Relaxed structures: WMo3S8

One point defect at a time was put into WMo3S8: S vacancy (site 1 of 4); W-on-Mo antisite (site 1 of 3); W-on-Mo antisite (site 2 of 3). The perfect cell has 24 atoms. Its lattice was held, and the atoms relaxed.

A neutral S vacancy (site 1 of 4) in WMo3S8 (Pmm2), 24-atom cell, relaxed in r2SCAN+D3(BJ) (VASP):
23
Lattice="6.3378 0 0 -3.1689 0 -5.4913 0 12.3444 0" pbc="T T T"
W -0.036 0.003 -4.57
W 3.205 0.003 -4.57
S -0.003 4.608 -4.573
S 3.172 4.608 -4.573
S 0.001 7.716 -4.576
S 3.168 7.716 -4.576
S 1.584 1.552 -3.659
Mo -1.584 6.164 -3.659
Mo 1.584 6.161 -3.66
S -1.584 10.796 -3.662
S 1.584 10.805 -3.696
Mo 4.753 0.018 -1.867
Mo 1.584 0.008 -1.823
S 1.584 4.607 -1.829
S 4.753 4.607 -1.833
S 1.584 7.715 -1.829
S 4.753 7.715 -1.828
S 0.017 1.564 -0.91
S 3.152 1.564 -0.91
Mo 0 6.16 -0.914
Mo 3.169 6.16 -0.914
S -0.031 10.809 -0.902
S 3.2 10.809 -0.902

A neutral S vacancy (site 1 of 4) in WMo3S8 (Pmm2), 24-atom cell, relaxed in rev-vdW-DF2 (VASP):
23
Lattice="6.3349 0 0 -3.1675 0 -5.4889 0 12.3594 0" pbc="T T T"
W -0.038 0.005 -4.565
W 3.205 0.005 -4.565
S -0.003 4.602 -4.571
S 3.17 4.602 -4.571
S 0.001 7.74 -4.574
S 3.167 7.74 -4.574
S 1.584 1.569 -3.655
Mo -1.584 6.173 -3.658
Mo 1.584 6.169 -3.658
S -1.584 10.789 -3.658
S 1.584 10.806 -3.693
Mo 4.751 0.017 -1.868
Mo 1.584 0.009 -1.823
S 1.584 4.601 -1.829
S 4.751 4.601 -1.832
S 1.584 7.738 -1.828
S 4.751 7.739 -1.827
S 0.016 1.579 -0.912
S 3.152 1.579 -0.912
Mo 0 6.169 -0.914
Mo 3.168 6.169 -0.914
S -0.031 10.811 -0.902
S 3.198 10.811 -0.902

A neutral W-on-Mo antisite (site 1 of 3) in WMo3S8 (Pmm2), 24-atom cell, relaxed in r2SCAN+D3(BJ) (VASP):
{"group": "Amm2", "cell": {"a": 12.344, "b": 6.338, "c": 10.983}, "sites": [["Mo", "2a", 0, 0, 0.4161], ["Mo", "2a", 0, 0, 0.9161], ["Mo", "2b", 0.5, 0, 0.0828], ["Mo", "4e", 0.5, 0.2492, 0.8336], ["S", "4c", 0.126, 0, 0.5835], ["S", "4c", 0.126, 0, 0.0835], ["S", "4c", 0.3739, 0, 0.9167], ["S", "4c", 0.3741, 0, 0.4169], ["S", "8f", 0.1262, 0.25, 0.8331], ["S", "8f", 0.3741, 0.2497, 0.6666], ["W", "2b", 0.5, 0, 0.5833], ["W", "4d", 0, 0.25, 0.1672]]}

A neutral W-on-Mo antisite (site 1 of 3) in WMo3S8 (Pmm2), 24-atom cell, relaxed in rev-vdW-DF2 (VASP):
{"group": "Amm2", "cell": {"a": 12.359, "b": 6.335, "c": 10.978}, "sites": [["Mo", "2a", 0, 0, 0.4162], ["Mo", "2a", 0, 0, 0.9162], ["Mo", "2b", 0.5, 0, 0.0829], ["Mo", "4e", 0.5, 0.2493, 0.8336], ["S", "4c", 0.1272, 0, 0.0834], ["S", "4c", 0.1273, 0, 0.5834], ["S", "4c", 0.3729, 0, 0.9167], ["S", "4c", 0.3729, 0, 0.4168], ["S", "8f", 0.1273, 0.25, 0.8332], ["S", "8f", 0.3729, 0.2499, 0.6667], ["W", "2b", 0.5, 0, "7/12"], ["W", "4d", 0, 0.25, 0.1672]]}

A neutral W-on-Mo antisite (site 2 of 3) in WMo3S8 (Pmm2), 24-atom cell, relaxed in r2SCAN+D3(BJ) (VASP):
{"group": "Amm2", "cell": {"a": 12.344, "b": 6.338, "c": 10.983}, "sites": [["Mo", "2b", 0.5, 0, 0.5828], ["Mo", "4d", 0, 0.25, 0.6661], ["Mo", "4e", 0.5, 0.2492, 0.3336], ["S", "4c", 0.1262, 0, 0.0831], ["S", "4c", 0.1262, 0, 0.5831], ["S", "4c", 0.3739, 0, 0.4167], ["S", "4c", 0.3741, 0, 0.9169], ["S", "8f", 0.126, 0.25, 0.3335], ["S", "8f", 0.3741, 0.2496, 0.1665], ["W", "2a", 0, 0, 0.4172], ["W", "2a", 0, 0, 0.9172], ["W", "2b", 0.5, 0, 0.0833]]}

A neutral W-on-Mo antisite (site 2 of 3) in WMo3S8 (Pmm2), 24-atom cell, relaxed in rev-vdW-DF2 (VASP):
{"group": "Amm2", "cell": {"a": 12.359, "b": 6.335, "c": 10.978}, "sites": [["Mo", "2b", 0.5, 0, 0.5829], ["Mo", "4d", 0, 0.25, 0.6662], ["Mo", "4e", 0.5, 0.2493, 0.3336], ["S", "4c", 0.1273, 0, 0.5832], ["S", "4c", 0.1273, 0, 0.0832], ["S", "4c", 0.3729, 0, 0.4167], ["S", "4c", 0.3729, 0, 0.9168], ["S", "8f", 0.1272, 0.25, 0.3334], ["S", "8f", 0.3729, 0.2499, 0.1666], ["W", "2a", 0, 0, 0.4172], ["W", "2a", 0, 0, 0.9172], ["W", "2b", 0.5, 0, 0.0833]]}
